Relaxed structures: CsAg3S2

In CsAg3S2, one S atom in 12 (site 1 of 2) was replaced by Cl or As. All runs used one cell of 36 atoms, in which the atoms and the lattice relaxed.

CsAg3S2 (C2/m), relaxed in r2SCAN:
{"group": "C2/m", "cell": {"a": 16.147, "b": 4.325, "c": 9.121, "beta": 112.88}, "sites": [["Ag", "4i", 0.0601, 0, 0.4055], ["Ag", "4i", 0.0947, 0.5, 0.6437], ["Ag", "4i", 0.1896, 0.5, 0.4174], ["Cs", "4i", 0.1344, 0, 0.0413], ["S", "4i", 0.023, 0.5, 0.2369], ["S", "4i", 0.1917, 0, 0.6889]]}

Cl substituting for S (site 1 of 2) in CsAg3S2 (C2/m), 1 in 12, relaxed in r2SCAN:
36
Lattice="-3.497 0 8.5193 -8.0335 -6.4563 -0.037 8.0335 -6.4563 0.037" pbc="T T T"
Cs -5.989 -6.444 0.303
Cs 2.044 -4.316 0.34
Cs 1.964 -8.608 0.446
S -0.442 -10.771 1.983
S -0.442 -6.445 1.983
S -0.429 -2.152 1.979
S -4.17 -8.608 2.632
S 3.844 -6.454 2.71
S -4.189 -4.306 2.673
Ag -2.773 -10.762 3.023
Ag -2.773 -6.455 3.023
Ag -2.741 -2.152 2.996
Ag -0.492 -8.608 3.373
Ag -8.502 -6.488 3.386
Ag -0.468 -4.272 3.423
Ag -6.452 -8.608 3.544
Ag 1.537 -6.495 3.621
Ag -6.497 -4.265 3.584
Ag 2.955 -8.608 4.871
Ag -2.923 -8.608 5.036
Ag -5.063 -6.471 4.952
Ag 2.97 -4.29 4.989
Ag 4.965 -6.466 5.099
Ag -3.068 -4.295 5.062
Ag -0.772 -10.742 5.325
Ag -0.772 -6.474 5.325
Ag -0.77 -2.152 5.476
S -7.384 -6.427 5.787
S 0.649 -4.333 5.824
S -3.023 -10.745 6.492
Cl 0.776 -8.608 6.543
S -3.023 -6.472 6.492
S -3.094 -2.152 6.502
Cs -5.521 -8.608 8.111
Cs 2.579 -6.388 8.24
Cs -5.455 -4.373 8.203

Cl substituting for S (site 1 of 2) in CsAg3S2 (C2/m), 1 in 12, relaxed in PBEsol:
36
Lattice="-3.4332 0 8.3645 -7.8813 -6.3417 -0.034 7.8813 -6.3417 0.034" pbc="T T T"
Cs -5.87 -6.331 0.307
Cs 2.011 -4.239 0.341
Cs 1.94 -8.456 0.433
S -0.423 -10.576 1.912
S -0.423 -6.335 1.912
S -0.412 -2.114 1.91
S -4.089 -8.456 2.568
S -4.1 -4.227 2.618
S 3.782 -6.342 2.652
Ag -2.708 -10.571 2.974
Ag -2.708 -6.34 2.974
Ag -2.672 -2.114 2.957
Ag -0.52 -8.456 3.293
Ag -8.345 -6.369 3.311
Ag -0.464 -4.201 3.345
Ag -6.332 -8.456 3.491
Ag 1.507 -6.374 3.547
Ag -6.374 -4.196 3.513
Ag 2.914 -8.456 4.795
Ag -4.969 -6.344 4.857
Ag 2.912 -4.226 4.891
Ag -2.906 -8.456 4.959
Ag 4.886 -6.351 5.019
Ag -2.995 -4.218 4.985
Ag -0.774 -10.558 5.242
Ag -0.774 -6.353 5.242
Ag -0.759 -2.114 5.368
S -7.254 -6.311 5.697
S 0.628 -4.258 5.731
S -2.979 -10.553 6.414
Cl 0.76 -8.456 6.371
S -2.979 -6.358 6.414
S -3.033 -2.114 6.424
Cs -5.43 -8.456 7.957
Cs 2.518 -6.28 8.084
Cs -5.363 -4.289 8.05

As substituting for S (site 1 of 2) in CsAg3S2 (C2/m), 1 in 12, relaxed in r2SCAN:
36
Lattice="-3.5281 0 8.4446 -8.0952 -6.4564 -0.0333 8.0952 -6.4564 0.0333" pbc="T T T"
Cs 1.952 -8.609 0.37
Cs -6.061 -6.393 0.351
Cs 2.035 -4.367 0.384
S -0.446 -10.766 1.976
S -0.446 -6.451 1.976
S -0.489 -2.152 2.073
S -4.193 -8.609 2.558
S -4.258 -4.336 2.644
S 3.837 -6.425 2.678
Ag -2.787 -10.778 2.934
Ag -2.787 -6.439 2.934
Ag -2.874 -2.152 2.967
Ag -0.665 -8.609 3.418
Ag -8.469 -6.405 3.383
Ag -0.374 -4.356 3.416
Ag -6.464 -8.609 3.471
Ag 1.569 -10.389 3.725
Ag 1.569 -6.828 3.725
Ag -5.153 -6.298 4.751
Ag 2.943 -4.463 4.785
Ag -3.185 -8.609 4.978
Ag 5.121 -6.491 5.026
Ag -2.974 -4.269 4.992
Ag 3.13 -8.609 5.225
Ag -0.586 -2.152 5.422
Ag -0.794 -10.759 5.454
Ag -0.794 -6.458 5.454
As 0.666 -8.609 5.786
S -7.419 -6.42 5.774
S 0.676 -4.341 5.808
S -3.14 -10.773 6.385
S -3.14 -6.444 6.385
S -2.885 -2.152 6.49
Cs -5.56 -8.609 8.011
Cs -5.53 -4.342 8.148
Cs 2.565 -6.419 8.181

As substituting for S (site 1 of 2) in CsAg3S2 (C2/m), 1 in 12, relaxed in PBEsol:
36
Lattice="-3.4757 0 8.3103 -7.9343 -6.342 -0.0156 7.9343 -6.342 0.0156" pbc="T T T"
Cs 1.931 -8.456 0.37
Cs -5.927 -6.278 0.374
Cs 2.007 -4.292 0.389
S -0.444 -10.582 1.901
S -0.444 -6.33 1.901
S -0.454 -2.114 1.98
S -4.104 -8.456 2.533
S 3.773 -6.332 2.627
S -4.161 -4.238 2.612
Ag -2.738 -10.594 2.905
Ag -2.738 -6.318 2.905
Ag -2.76 -2.114 2.944
Ag -0.66 -8.456 3.322
Ag -8.318 -6.301 3.326
Ag -0.384 -4.269 3.341
Ag -6.342 -8.456 3.451
Ag 1.516 -6.65 3.632
Ag -6.418 -3.92 3.616
Ag -5.05 -6.213 4.714
Ag 2.885 -4.357 4.73
Ag -3.096 -8.456 4.926
Ag -2.916 -4.205 4.946
Ag 5.018 -6.365 4.962
Ag 3.067 -8.456 5.061
Ag -0.817 -10.57 5.349
Ag -0.817 -6.342 5.349
Ag -0.634 -2.114 5.32
As 0.635 -8.456 5.68
S -7.298 -6.309 5.689
S 0.636 -4.261 5.705
S -3.1 -10.581 6.343
S -3.1 -6.331 6.343
S -2.865 -2.114 6.432
Cs -5.479 -8.456 7.888
Cs 2.483 -6.322 8.017
Cs -5.451 -4.248 8.002
